Relaxed structures: RbCu4S3

In RbCu4S3, one Rb atom in 4 was replaced by K or La. All runs used one cell of 32 atoms, in which the atoms and the lattice relaxed.

K substituting for Rb in RbCu4S3 (P4/mmm), 1 in 4, relaxed in PBE (VASP):
{"group": "I4/mmm", "cell": {"a": 7.859, "c": 19.024}, "sites": [["Cu", "16n", 0, 0.2492, 0.1725], ["Cu", "16n", 0, 0.2507, 0.3285], ["K", "2a", 0, 0, 0], ["Rb", "2b", 0, 0, 0.5], ["Rb", "4c", 0, 0.5, 0], ["S", "4d", 0, 0.5, 0.25], ["S", "4e", 0, 0, 0.2509], ["S", "16m", 0.249, 0.249, 0.1078]]}

La substituting for Rb in RbCu4S3 (P4/mmm), 1 in 4, relaxed in PBE (VASP):
{"group": "I4/mmm", "cell": {"a": 7.783, "c": 18.476}, "sites": [["Cu", "16n", 0, 0.2468, 0.1737], ["Cu", "16n", 0, 0.2552, 0.3349], ["La", "2a", 0, 0, 0], ["Rb", "2b", 0, 0, 0.5], ["Rb", "4c", 0, 0.5, 0], ["S", "4d", 0, 0.5, 0.25], ["S", "4e", 0, 0, 0.2593], ["S", "16m", 0.2395, 0.2395, 0.0992]]}
